Relaxed structures: Ga2AsSb

In Ga2AsSb, every As atom was replaced by N or P. Each began in the structure of Ga2AsSb, and the atoms and the lattice relaxed within its symmetry.

Ga2NSb (R3m), unstable to distortion according to a learned potential, relaxed in PBE:
{"group": "R3m", "cell": {"a": 3.707, "c": 20.073}, "sites": [["Ga", "3a", 0, 0, 0.0267], ["Ga", "3a", 0, 0, 0.48], ["N", "3a", 0, 0, 0.124], ["Sb", "3a", 0, 0, 0.6193]]}

Ga2PSb (R3m), held on the lattice of Ga2AsSb, relaxed in PBE:
{"group": "R3m", "cell": {"a": 4.235, "c": 20.755}, "sites": [["Ga", "3a", 0, 0, 0.507], ["Ga", "3a", 0, 0, 0.9923], ["P", "3a", 0, 0, 0.8758], ["Sb", "3a", 0, 0, 0.3749]]}
